Relaxed structures: LiBi

Films of LiBi with (110) faces were cut to different thicknesses. Each has the bulk's composition, and bare surfaces. The in-plane lattice was held at the bulk's, and all atoms relaxed.

The (110) surface of LiBi (P4/mmm), 4.7 Å film, relaxed in PBEsol (VASP):
4
Lattice="4.1463 0 0 0 4.709 0 0 0 15.3554" pbc="T T F"
Li 2.073 0 6.644
Bi 0 2.354 6.654
Bi 0 0 8.701
Li 2.073 2.354 8.711

The (110) surface of LiBi (P4/mmm), 7.1 Å film, relaxed in PBEsol (VASP):
6
Lattice="4.1463 0 0 0 4.709 0 0 0 17.7108" pbc="T T F"
Li 2.073 0 6.523
Bi 0 2.354 6.5
Bi 0 0 8.855
Li 2.073 2.354 8.855
Li 2.073 0 11.188
Bi 0 2.354 11.211

The (110) surface of LiBi (P4/mmm), 9.4 Å film, relaxed in PBEsol (VASP):
8
Lattice="4.1463 0 0 0 4.709 0 0 0 20.0662" pbc="T T F"
Li 2.073 0 6.61
Bi 0 2.354 6.595
Bi 0 0 8.78
Li 2.073 2.354 8.841
Li 2.073 0 11.225
Bi 0 2.354 11.286
Bi 0 0 13.471
Li 2.073 2.354 13.456
